Relaxed structures: Co2Ni3Si10

Biaxial strain was applied to Co2Ni3Si10 in the (001) plane. Positive strain is tensile. The atoms and the rest of the lattice relaxed, so that the only stress is the imposed one.

Co2Ni3Si10 (I4/mmm), -1.5% biaxial strain in the (001) plane, relaxed in PBEsol:
{"group": "I4/mmm", "cell": {"a": 3.722, "c": 27.171}, "sites": [["Co", "4e", 0, 0, 0.3006], ["Ni", "2b", 0, 0, 0.5], ["Ni", "4e", 0, 0, 0.0996], ["Si", "4d", 0, 0.5, 0.25], ["Si", "8g", 0, 0.5, 0.0507], ["Si", "8g", 0, 0.5, 0.1521]]}

Co2Ni3Si10 (I4/mmm), -3% biaxial strain in the (001) plane, relaxed in PBEsol:
{"group": "I4/mmm", "cell": {"a": 3.666, "c": 27.68}, "sites": [["Co", "4e", 0, 0, 0.3005], ["Ni", "2b", 0, 0, 0.5], ["Ni", "4e", 0, 0, 0.0998], ["Si", "4d", 0, 0.5, 0.25], ["Si", "8g", 0, 0.5, 0.0507], ["Si", "8g", 0, 0.5, 0.1523]]}

Co2Ni3Si10 (I4/mmm), -4.5% biaxial strain in the (001) plane, relaxed in PBEsol:
{"group": "I4/mmm", "cell": {"a": 3.609, "c": 28.241}, "sites": [["Co", "4e", 0, 0, 0.3004], ["Ni", "2b", 0, 0, 0.5], ["Ni", "4e", 0, 0, 0.0999], ["Si", "4d", 0, 0.5, 0.25], ["Si", "8g", 0, 0.5, 0.0507], ["Si", "8g", 0, 0.5, 0.1523]]}

Co2Ni3Si10 (I4/mmm), -4.5% biaxial strain in the (001) plane, other dimensions held, relaxed in PBEsol:
{"group": "I4/mmm", "cell": {"a": 3.609, "c": 26.702}, "sites": [["Co", "4e", 0, 0, 0.3006], ["Ni", "2b", 0, 0, 0.5], ["Ni", "4e", 0, 0, 0.0996], ["Si", "4d", 0, 0.5, 0.25], ["Si", "8g", 0, 0.5, 0.0506], ["Si", "8g", 0, 0.5, 0.1519]]}
